Relaxed structures: CeIrSb

One point defect at a time was put into CeIrSb: Ce vacancy; Ir vacancy; Sb-on-Ir antisite. The perfect cell has 24 atoms. Its lattice was held, and the atoms relaxed.

CeIrSb (Pnma), relaxed in MS1 (VASP):
{"group": "Pnma", "cell": {"a": 7.187, "b": 4.514, "c": 7.908}, "sites": [["Ce", "4c", 0.0113, 0.25, 0.1907], ["Ir", "4c", 0.2198, 0.75, 0.4141], ["Sb", "4c", 0.1731, 0.25, 0.5878]]}

A neutral Ce vacancy in CeIrSb (Pnma), 24-atom cell, relaxed in r2SCAN (our DFT code):
23
Lattice="-7.2849 4.5675 0 7.2849 4.5675 0 0 -4.5675 -7.9235" pbc="T T T"
Ir -5.273 1.142 -7.251
Sb 4.886 1.142 -7.274
Sb -2.406 1.142 -7.2
Ir 2.045 1.142 -7.208
Ce -0.07 -1.167 -6.428
Ce -0.07 3.451 -6.428
Ce -3.761 3.438 -5.469
Ce 3.524 3.413 -5.469
Ir -1.41 1.142 -4.746
Sb 1.29 1.142 -4.662
Sb -5.988 1.142 -4.581
Ir 5.682 1.142 -4.604
Sb -1.38 3.349 -3.259
Ir 1.467 3.346 -3.282
Ir -5.818 3.505 -3.282
Sb 5.905 3.502 -3.259
Ce 3.75 1.142 -2.384
Ce 0.123 5.709 -1.554
Ce 0.086 1.142 -1.514
Sb -4.837 3.338 -0.786
Sb 2.448 3.513 -0.786
Ir 5.327 3.377 -0.61
Ir -1.958 3.474 -0.61

A neutral Ce vacancy in CeIrSb (Pnma), 24-atom cell, relaxed in PBEsol (our DFT code):
23
Lattice="-7.1562 4.5314 0 7.1562 4.5314 0 0 -4.5314 -7.8985" pbc="T T T"
Sb 4.802 1.133 -7.258
Ir -5.19 1.133 -7.214
Sb -2.37 1.133 -7.203
Ir 1.986 1.133 -7.183
Ce -0.065 -1.155 -6.398
Ce -0.065 3.421 -6.398
Ce -3.686 3.405 -5.455
Ce 3.47 3.392 -5.455
Ir -1.445 1.133 -4.739
Sb -5.87 1.133 -4.551
Sb 1.263 1.133 -4.639
Ir 5.58 1.133 -4.604
Sb -1.356 3.323 -3.256
Ir 1.467 3.326 -3.254
Ir -5.689 3.471 -3.254
Sb 5.8 3.474 -3.256
Ce 3.673 1.133 -2.395
Ce 0.083 1.133 -1.512
Ce 0.117 5.664 -1.545
Sb -4.745 3.317 -0.763
Sb 2.411 3.48 -0.763
Ir -1.913 3.443 -0.629
Ir 5.243 3.354 -0.629

A neutral Ce vacancy in CeIrSb (Pnma), 24-atom cell, relaxed in MS1 (VASP):
23
Lattice="-7.1872 4.5143 0 7.1872 4.5143 0 0 -4.5143 -7.9083" pbc="T T T"
Sb 4.807 1.129 -7.275
Ir -5.195 1.129 -7.205
Sb -2.396 1.129 -7.213
Ir 2.016 1.129 -7.186
Ce -0.068 -1.144 -6.419
Ce -0.068 3.401 -6.419
Ce -3.702 3.389 -5.439
Ce 3.485 3.383 -5.439
Ir -1.428 1.129 -4.763
Sb -5.935 1.129 -4.56
Sb 1.274 1.129 -4.641
Ir 5.605 1.129 -4.622
Sb -1.346 3.306 -3.262
Sb 5.842 3.465 -3.262
Ir 1.448 3.319 -3.246
Ir -5.739 3.452 -3.246
Ce 3.697 1.129 -2.403
Ce 0.087 1.129 -1.502
Ce 0.125 5.643 -1.538
Sb -4.747 3.301 -0.769
Sb 2.44 3.47 -0.769
Ir 5.251 3.341 -0.643
Ir -1.937 3.43 -0.643
